Crystal record: AgCd6Sn (P4/mmm)

AgCd6Sn was modelled from AgGa6Sn (P4/mmm) by replacing Ga by Cd.

How was it computed?
Structure relaxed by r2SCAN in the program VASP. Relaxed separately: PBEsol (VASP), the machine-learned potential PET-MAD-S 1.6 and GAM (VASP).

Computing times, on virtual CPUs of a shared Intel Xeon server
Method | k-points | One run
r2SCAN (VASP) | 9×9×5 | 2.4 min on 2 CPUs
PBEsol (VASP) | 9×9×5 | 3 min on 1 CPU
GAM (VASP) | 9×9×5 | 2.7 min on 1 CPU
PET-MAD-S 1.6 | n/a | under 1 s on 1 CPU
One run is the wall time to compute the 8-atom cell from scratch, at fixed geometry with those k-points, plus any analysis of its bands, orbitals and charges, which differs between methods.

In a related crystal, the density of states at E_F still moved on a denser k-mesh. GAM is a nonseparable gradient functional of the Minnesota family, made for molecules, including those with transition metals. The density of states is a broadened average over interpolated bands, and can be 20% or more from the value at the Fermi level itself.

Where are the atoms?
data_AgCd6Sn
_symmetry_space_group_name_H-M 'P4/mmm'
_symmetry_Int_Tables_number 123
_cell_length_a 4.407
_cell_length_b 4.407
_cell_length_c 8.957
_cell_angle_alpha 90
_cell_angle_beta 90
_cell_angle_gamma 90
loop_
_atom_site_label
_atom_site_fract_x
_atom_site_fract_y
_atom_site_fract_z
Cd1 0.5 0.5 0
Cd2 0.5 0.5 0.5
Cd3 0 0.5 0.2331
Ag1 0 0 0
Sn1 0 0 0.5

What is known of its stability?
At 0 K, PET-MAD-S 1.6 finds no imaginary vibration in a supercell of 32 atoms. In r2SCAN it is unstable against its elements.

What does the calculation predict?
Property | Method and value
Formation energy (eV/atom) | r2SCAN gives 0.045, PBEsol gives 0.013, PET-MAD-S 1.6 gives 0.028, GAM gives −0.007
Volume per atom (Å³) | r2SCAN gives 21.74, PBEsol gives 21.02, PET-MAD-S 1.6 gives 21.41, GAM gives 23.41
Bulk modulus (GPa) | PET-MAD-S 1.6 gives 57
Density of states at E_F (states/eV per atom) | r2SCAN gives 0.31, PBEsol gives 0.32, GAM gives 0.34

It has no band gap in r2SCAN.